Relaxed structures: P3N5

In P3N5, one P atom in 12 (site 1 of 2) was replaced by Ge, As or Sn. All runs used one cell of 32 atoms, in which the atoms and the lattice relaxed.

P3N5 (C2/c), relaxed in r2SCAN:
{"group": "C2/c", "cell": {"a": 8.132, "b": 5.863, "c": 9.183, "beta": 115.73}, "sites": [["N", "4a", 0, 0, 0], ["N", "8f", 0.1315, 0.3612, 0.6914], ["N", "8f", 0.1448, 0.3554, 0.4001], ["P", "4e", 0, 0.4825, 0.75], ["P", "8f", 0.134, 0.2041, 0.5551]]}

Ge substituting for P (site 1 of 2) in P3N5 (C2/c), 1 in 12, spin-polarized, relaxed in r2SCAN:
{"group": "C2", "cell": {"a": 16.769, "b": 5.876, "c": 8.173, "beta": 90.7}, "sites": [["Ge", "2a", 0, 0.6009, 0], ["N", "4c", 0.0236, 0.4489, 0.1785], ["N", "4c", 0.0278, 0.9795, 0.6608], ["N", "4c", 0.0787, 0.2586, 0.4379], ["N", "4c", 0.0803, 0.7809, 0.9281], ["N", "4c", 0.1257, 0.6291, 0.6257], ["N", "4c", 0.1324, 0.1301, 0.1261], ["N", "4c", 0.1736, 0.4848, 0.323], ["N", "4c", 0.1774, 0.9892, 0.8149], ["N", "4c", 0.2204, 0.7658, 0.0892], ["N", "4c", 0.2248, 0.2776, 0.5898], ["P", "2b", 0, 0.103, 0.5], ["P", "4c", 0.099, 0.8348, 0.7316], ["P", "4c", 0.0993, 0.3197, 0.2391], ["P", "4c", 0.1539, 0.4247, 0.5224], ["P", "4c", 0.1554, 0.9261, 0.0134], ["P", "4c", 0.2477, 0.6482, 0.252]]}

Ge substituting for P (site 1 of 2) in P3N5 (C2/c), 1 in 12, spin-polarized, relaxed in PBEsol:
{"group": "C2", "cell": {"a": 16.823, "b": 5.875, "c": 8.203, "beta": 90.57}, "sites": [["Ge", "2b", 0, 0.3469, 0.5], ["N", "4c", 0.0226, 0.2027, 0.6821], ["N", "4c", 0.0273, 0.7292, 0.1617], ["N", "4c", 0.0789, 0.0071, 0.9382], ["N", "4c", 0.0803, 0.5301, 0.4289], ["N", "4c", 0.1261, 0.3788, 0.1257], ["N", "4c", 0.1323, 0.8817, 0.6255], ["N", "4c", 0.1736, 0.2344, 0.8228], ["N", "4c", 0.1772, 0.7395, 0.3148], ["N", "4c", 0.2209, 0.5162, 0.5887], ["N", "4c", 0.2254, 0.0268, 0.0886], ["P", "2a", 0, 0.8525, 0], ["P", "4c", 0.0983, 0.0714, 0.739], ["P", "4c", 0.0987, 0.5843, 0.2324], ["P", "4c", 0.1541, 0.1737, 0.0217], ["P", "4c", 0.1553, 0.6765, 0.5135], ["P", "4c", 0.2477, 0.3979, 0.752]]}

As substituting for P (site 1 of 2) in P3N5 (C2/c), 1 in 12, relaxed in r2SCAN:
{"group": "C2", "cell": {"a": 16.716, "b": 5.847, "c": 8.179, "beta": 90.6}, "sites": [["As", "2a", 0, 0.5968, 0], ["N", "4c", 0.0248, 0.4765, 0.1831], ["N", "4c", 0.0289, 0.9823, 0.6612], ["N", "4c", 0.0775, 0.2599, 0.4342], ["N", "4c", 0.0795, 0.773, 0.9279], ["N", "4c", 0.1263, 0.1341, 0.1184], ["N", "4c", 0.1269, 0.6281, 0.6227], ["N", "4c", 0.1747, 0.4792, 0.3212], ["N", "4c", 0.1765, 0.9845, 0.8174], ["N", "4c", 0.2202, 0.7677, 0.0917], ["N", "4c", 0.2228, 0.2677, 0.5889], ["P", "2b", 0, 0.1034, 0.5], ["P", "4c", 0.098, 0.3243, 0.2363], ["P", "4c", 0.099, 0.8311, 0.7296], ["P", "4c", 0.1538, 0.4205, 0.5196], ["P", "4c", 0.1545, 0.9262, 0.0158], ["P", "4c", 0.2486, 0.6447, 0.2516]]}

As substituting for P (site 1 of 2) in P3N5 (C2/c), 1 in 12, relaxed in PBEsol:
{"group": "C2", "cell": {"a": 16.763, "b": 5.851, "c": 8.212, "beta": 90.56}, "sites": [["As", "2b", 0, 0.3456, 0.5], ["N", "4c", 0.0234, 0.2273, 0.6853], ["N", "4c", 0.0284, 0.7323, 0.1622], ["N", "4c", 0.0775, 0.0093, 0.9342], ["N", "4c", 0.0799, 0.5222, 0.4284], ["N", "4c", 0.1259, 0.8861, 0.6169], ["N", "4c", 0.1273, 0.3774, 0.123], ["N", "4c", 0.1744, 0.2298, 0.8206], ["N", "4c", 0.1764, 0.7348, 0.3171], ["N", "4c", 0.221, 0.5192, 0.5915], ["N", "4c", 0.2234, 0.0156, 0.0867], ["P", "2a", 0, 0.8526, 0], ["P", "4c", 0.0974, 0.0747, 0.7364], ["P", "4c", 0.0989, 0.5804, 0.2301], ["P", "4c", 0.154, 0.1699, 0.019], ["P", "4c", 0.1548, 0.677, 0.5155], ["P", "4c", 0.2485, 0.3951, 0.7519]]}

Sn substituting for P (site 1 of 2) in P3N5 (C2/c), 1 in 12, spin-polarized, relaxed in r2SCAN:
{"group": "C2", "cell": {"a": 16.902, "b": 5.892, "c": 8.238, "beta": 90.67}, "sites": [["N", "4c", 0.0203, 0.4235, 0.2016], ["N", "4c", 0.027, 0.9719, 0.6594], ["N", "4c", 0.0822, 0.2472, 0.4455], ["N", "4c", 0.083, 0.7943, 0.9258], ["N", "4c", 0.1274, 0.63, 0.6297], ["N", "4c", 0.1366, 0.1419, 0.1226], ["N", "4c", 0.1728, 0.4862, 0.3274], ["N", "4c", 0.1795, 0.997, 0.8123], ["N", "4c", 0.2176, 0.7659, 0.0911], ["N", "4c", 0.2282, 0.287, 0.5907], ["P", "2b", 0, 0.098, 0.5], ["P", "4c", 0.1007, 0.8404, 0.7309], ["P", "4c", 0.1011, 0.3117, 0.2476], ["P", "4c", 0.1554, 0.4266, 0.5265], ["P", "4c", 0.1573, 0.9344, 0.0108], ["P", "4c", 0.2453, 0.6527, 0.2537], ["Sn", "2a", 0, 0.5804, 0]]}

Sn substituting for P (site 1 of 2) in P3N5 (C2/c), 1 in 12, spin-polarized, relaxed in PBEsol:
{"group": "C2", "cell": {"a": 16.921, "b": 5.881, "c": 8.273, "beta": 90.47}, "sites": [["N", "4c", 0.019, 0.4317, 0.208], ["N", "4c", 0.026, 0.9715, 0.6607], ["N", "4c", 0.0826, 0.7911, 0.9264], ["N", "4c", 0.0827, 0.2446, 0.446], ["N", "4c", 0.1279, 0.6311, 0.6282], ["N", "4c", 0.135, 0.1443, 0.1206], ["N", "4c", 0.1731, 0.4845, 0.3269], ["N", "4c", 0.1789, 0.9976, 0.8125], ["N", "4c", 0.2179, 0.7667, 0.0907], ["N", "4c", 0.2289, 0.2869, 0.5903], ["P", "2b", 0, 0.0978, 0.5], ["P", "4c", 0.0995, 0.3138, 0.2475], ["P", "4c", 0.1001, 0.8395, 0.7319], ["P", "4c", 0.1556, 0.4252, 0.5254], ["P", "4c", 0.1566, 0.9347, 0.0108], ["P", "4c", 0.2454, 0.6524, 0.2533], ["Sn", "2a", 0, 0.5709, 0]]}
